Relaxed structures: FePt9Cu2

One point defect at a time was put into FePt9Cu2: Fe-on-Cu antisite; Pt vacancy (site 1 of 4). The perfect cell has 48 atoms. Its lattice was held, and the atoms relaxed.

FePt9Cu2 (P4/mmm), spin-polarized, not the ground state, relaxed in r2SCAN:
{"group": "P4/mmm", "cell": {"a": 3.874, "c": 11.59}, "sites": [["Cu", "2g", 0, 0, 0.3347], ["Fe", "1a", 0, 0, 0], ["Pt", "1c", 0.5, 0.5, 0], ["Pt", "2e", 0, 0.5, 0.5], ["Pt", "2h", 0.5, 0.5, 0.3332], ["Pt", "4i", 0, 0.5, 0.1659]]}

A neutral Fe-on-Cu antisite in FePt9Cu2 (P4/mmm), 48-atom cell, spin-polarized, not the ground state, relaxed in r2SCAN:
{"group": "I4mm", "cell": {"a": 7.749, "c": 23.179}, "sites": [["Cu", "2a", 0, 0, 0.3331], ["Cu", "2a", 0, 0, 0.6669], ["Cu", "2a", 0, 0, 0.8326], ["Cu", "4b", 0, 0.5, 0.1674], ["Cu", "4b", 0, 0.5, 0.3328], ["Fe", "2a", 0, 0, 0.169], ["Fe", "2a", 0, 0, 0.5001], ["Fe", "2a", 0, 0, 0.9994], ["Fe", "4b", 0, 0.5, 0.499], ["Pt", "8c", 0.2495, 0.2495, 0.1665], ["Pt", "8c", 0.2497, 0.2497, 0.0001], ["Pt", "8c", 0.2499, 0.2499, 0.8334], ["Pt", "8d", 0, 0.2489, 0.0832], ["Pt", "8d", 0, 0.2499, 0.4171], ["Pt", "8d", 0, 0.2499, 0.7499], ["Pt", "8d", 0, 0.2499, 0.2501], ["Pt", "8d", 0, 0.2501, 0.917], ["Pt", "8d", 0, 0.2507, 0.5828]]}

A neutral Fe-on-Cu antisite in FePt9Cu2 (P4/mmm), 48-atom cell, spin-polarized, not the ground state, relaxed in PBEsol:
{"group": "I4mm", "cell": {"a": 7.694, "c": 23.06}, "sites": [["Cu", "2a", 0, 0, 0.3332], ["Cu", "2a", 0, 0, 0.6669], ["Cu", "2a", 0, 0, 0.8329], ["Cu", "4b", 0, 0.5, 0.1671], ["Cu", "4b", 0, 0.5, 0.3329], ["Fe", "2a", 0, 0, 0.1687], ["Fe", "2a", 0, 0, 0.5001], ["Fe", "2a", 0, 0, 0.9994], ["Fe", "4b", 0, 0.5, 0.4992], ["Pt", "8c", 0.2493, 0.2493, 0.1665], ["Pt", "8c", 0.2497, 0.2497, 0.0001], ["Pt", "8c", 0.2499, 0.2499, 0.8334], ["Pt", "8d", 0, 0.2487, 0.0831], ["Pt", "8d", 0, 0.2496, 0.25], ["Pt", "8d", 0, 0.2499, 0.4173], ["Pt", "8d", 0, 0.2499, 0.7499], ["Pt", "8d", 0, 0.2502, 0.9172], ["Pt", "8d", 0, 0.2505, 0.5827]]}

A neutral Pt vacancy (site 1 of 4) in FePt9Cu2 (P4/mmm), 48-atom cell, spin-polarized, not the ground state, relaxed in r2SCAN:
{"group": "I4/mmm", "cell": {"a": 7.749, "c": 23.179}, "sites": [["Cu", "16m", 0.2494, 0.2494, 0.1665], ["Fe", "8h", 0.2453, 0.2453, 0], ["Pt", "2b", 0, 0, 0.5], ["Pt", "4c", 0, 0.5, 0], ["Pt", "4e", 0, 0, 0.165], ["Pt", "4e", 0, 0, 0.3331], ["Pt", "8g", 0, 0.5, 0.1664], ["Pt", "16n", 0, 0.2443, 0.0802], ["Pt", "16n", 0, 0.2499, 0.2496], ["Pt", "16n", 0, 0.251, 0.417]]}

A neutral Pt vacancy (site 1 of 4) in FePt9Cu2 (P4/mmm), 48-atom cell, spin-polarized, not the ground state, relaxed in PBEsol:
{"group": "I4/mmm", "cell": {"a": 7.694, "c": 23.06}, "sites": [["Cu", "16m", 0.2493, 0.2493, 0.1663], ["Fe", "8h", 0.2466, 0.2466, 0], ["Pt", "2b", 0, 0, 0.5], ["Pt", "4c", 0, 0.5, 0], ["Pt", "4e", 0, 0, 0.1649], ["Pt", "4e", 0, 0, 0.3332], ["Pt", "8g", 0, 0.5, 0.1662], ["Pt", "16n", 0, 0.2444, 0.0799], ["Pt", "16n", 0, 0.2499, 0.2496], ["Pt", "16n", 0, 0.2509, 0.4173]]}
